Relaxed structures: ThIr3B2

In ThIr3B2, a fraction x of the Th atoms was replaced by La. Every composition used one cell of 12 atoms with 2 of these sites, and the atoms and the lattice relaxed.

ThIr3B2 (P6/mmm), relaxed in r2SCAN (doubtful: the k-mesh, or the interpolation on it, may be too coarse):
{"group": "P6/mmm", "cell": {"a": 5.475, "c": 3.218}, "sites": [["B", "2c", "1/3", "2/3", 0], ["Ir", "3g", 0, 0.5, 0.5], ["Th", "1a", 0, 0, 0]]}

ThIr3B2 (P6/mmm), relaxed in PBEsol (doubtful: the k-mesh, or the interpolation on it, may be too coarse):
{"group": "P6/mmm", "cell": {"a": 5.448, "c": 3.194}, "sites": [["B", "2c", "1/3", "2/3", 0], ["Ir", "3g", 0, 0.5, 0.5], ["Th", "1a", 0, 0, 0]]}

LaThIr6B4 (P6/mmm), relaxed in PBEsol:
{"group": "P6/mmm", "cell": {"a": 5.45, "c": 6.382}, "sites": [["B", "2c", "1/3", "2/3", 0], ["B", "2d", "1/3", "2/3", 0.5], ["Ir", "6i", 0, 0.5, 0.2513], ["La", "1a", 0, 0, 0], ["Th", "1b", 0, 0, 0.5]]}

LaIr3B2 (P6/mmm), relaxed in r2SCAN:
{"group": "P6/mmm", "cell": {"a": 5.555, "c": 3.118}, "sites": [["B", "2c", "1/3", "2/3", 0], ["Ir", "3g", 0, 0.5, 0.5], ["La", "1a", 0, 0, 0]]}

LaIr3B2 (P6/mmm), relaxed in PBEsol:
{"group": "P6/mmm", "cell": {"a": 5.503, "c": 3.124}, "sites": [["B", "2c", "1/3", "2/3", 0], ["Ir", "3g", 0, 0.5, 0.5], ["La", "1a", 0, 0, 0]]}
